Crystal record: Ga2SnI6 (R3)

The starting structure is a calculated one from the Alexandria database (agm005823478).

Method
Structure relaxed by HSE06+D3 in the program VASP. Also run on that structure: MS0 (VASP). Relaxed separately: r2SCAN+D3(BJ) (our DFT code).

Computing times, on virtual CPUs of a shared AMD EPYC server
Method | k-points | One run
HSE06+D3 (VASP) | 2×2×2 | not given
r2SCAN+D3(BJ) (our DFT code) | 4×4×4 | 72 s on 1 CPU
MS0 (VASP) | 4×4×4 | not given
GLLB-SC (GPAW) | 4×4×4 | not given
HISS (our DFT code) | 2×2×2 | 70 s on 1 CPU
One run is the wall time to compute the 9-atom cell from scratch, at fixed geometry with those k-points, plus any analysis of its bands, orbitals and charges, which differs between methods. Semilocal runs correct the energies, forces and stresses of HSE06+D3 (VASP) and HISS (our DFT code) for a coarse k-mesh, and a single run's time leaves them out.

Spin-orbit coupling is left out of the properties listed below, though the crystal holds I. The formation energy's elemental references include the I2 molecule. HSE06+D3 (VASP): In tests on layered crystals, this functional mostly had a layer's own lattice within 1%, but put the layers 2 to 3% too far apart. MS0 is the first meta-GGA “made simple”. MS0 typically makes a semiconductor's gap 0.6 eV too narrow. The HSE06+D3 k-mesh is coarse, which can put its gap about 0.05 eV off.

Structure
data_Ga2SnI6
_symmetry_space_group_name_H-M 'R3'
_symmetry_Int_Tables_number 146
_cell_length_a 7.469
_cell_length_b 7.469
_cell_length_c 23.971
_cell_angle_alpha 90
_cell_angle_beta 90
_cell_angle_gamma 120
loop_
_atom_site_label
_atom_site_fract_x
_atom_site_fract_y
_atom_site_fract_z
Ga1 0 0 0.9981
Ga2 0 0 0.0983
Sn1 0 0 0.3812
I1 0.3331 0.0126 0.293
I2 0.3203 0.3349 0.1364

Sn has 6 I at 3.23 Å.

Stability
At 0 K, rVV10 in our DFT code finds no imaginary vibration at the zone centre.

Properties
Band gap (eV): HSE06+D3 gives 2.67, r2SCAN+D3(BJ) gives 2.22, MS0 gives 2.21
Formation energy (eV/atom): r2SCAN+D3(BJ) gives −0.787
Volume per atom (Å³): HSE06+D3 gives 42.89, r2SCAN+D3(BJ) gives 40.57
Harmonic-mean electron mass (m_e): HSE06+D3 gives 0.513
Harmonic-mean hole mass (m_e): HSE06+D3 gives 1.13, r2SCAN+D3(BJ) gives 1.20, MS0 gives 1.23

In HSE06+D3 the gap is direct; the valence edge is mainly I p; the conduction edge is mainly Ga s and I p. rVV10 in our DFT code disagrees on the harmonic-mean hole mass, giving 1.68 m_e.